Relaxed structures: InN

Biaxial strain was applied to InN in the (10-10) plane. Positive strain is tensile. The atoms and the rest of the lattice relaxed, so that the only stress is the imposed one.

InN (P63mc), -0.75% biaxial strain in the (10-10) plane, relaxed in PBEsol (VASP):
{"group": "Cmc2_1", "cell": {"a": 3.512, "b": 6.172, "c": 5.673}, "sites": [["In", "4a", 0, 0.334, 0.0003], ["N", "4a", 0, 0.3348, 0.6197]]}

InN (P63mc), +0.75% biaxial strain in the (10-10) plane, relaxed in PBEsol (VASP):
{"group": "Cmc2_1", "cell": {"a": 3.565, "b": 6.088, "c": 5.759}, "sites": [["In", "4a", 0, 0.3327, 0.5013], ["N", "4a", 0, 0.3318, 0.8787]]}

InN (P63mc), +1.5% biaxial strain in the (10-10) plane, relaxed in PBEsol (VASP):
{"group": "Cmc2_1", "cell": {"a": 3.592, "b": 6.048, "c": 5.802}, "sites": [["In", "4a", 0, 0.3321, 0.998], ["N", "4a", 0, 0.3303, 0.622]]}

InN (P63mc), +1.5% biaxial strain in the (10-10) plane, other dimensions held, relaxed in PBEsol (VASP):
{"group": "Cmc2_1", "cell": {"a": 3.592, "b": 6.129, "c": 5.802}, "sites": [["In", "4a", 0, 0.3327, 0.9987], ["N", "4a", 0, 0.3318, 0.6213]]}
